Computed properties of Nb2WMo (P2/m)

The starting structure is that of W (Im-3m), with 1/2 of the W replaced by Nb and 1/4 of the W replaced by Mo in one ordered arrangement.

We optimised the atoms and lattice with plane-wave LDA in GPAW, keeping the symmetry. For comparison we relaxed it with the machine-learned potential PET-OMat-S and r2SCAN (VASP).

Computing times, on virtual CPUs of a shared server
Method | k-points | One run
LDA (GPAW) | 13×8×7 | 2.7 min on 2 CPUs
r2SCAN (VASP) | 13×8×7 | not given
PET-OMat-S | n/a | under 1 s on 1 CPU
One run is the wall time to compute the 4-atom cell from scratch, at fixed geometry with those k-points, plus any analysis of its bands, orbitals and charges, which differs between methods.

The density of states is a broadened average over interpolated bands, and can be 20% or more from the value at the Fermi level itself. The Fermi velocity is from interpolated bands, which at times puts it 10 to 20% too low.

The crystal is monoclinic (P2/m). Its primitive cell in fractional coordinates:
a, b, c = 2.747, 4.48, 5.266 Å; α, β, γ = 90°, 99.89°, 90°
Nb 0.7465 0 0.7502
Nb 0.2535 0 0.2498
Mo 0.5 0.5 0
W 0 0.5 0.5

At 0 K, LDA finds no imaginary vibration at the zone centre.

Property | Method and value
Formation energy (eV/atom) | LDA gives −0.078, PET-OMat-S gives −0.042, r2SCAN gives −0.068
Volume per atom (Å³) | LDA gives 15.96, PET-OMat-S gives 17.00, r2SCAN gives 16.72
Bulk modulus (GPa) | LDA gives 252, PET-OMat-S gives 222
Density of states at E_F (states/eV per atom) | LDA gives 0.58, r2SCAN gives 0.62
Shear modulus (GPa) | LDA gives 89, PET-OMat-S gives 59
Debye temperature from elasticity (K) | LDA gives 360, PET-OMat-S gives 299
Highest phonon at Γ (cm⁻¹) | LDA gives 268, PET-OMat-S gives 260
Mean Fermi velocity (10⁵ m/s) | LDA gives 6.8, r2SCAN gives 6.4

It has no band gap in LDA.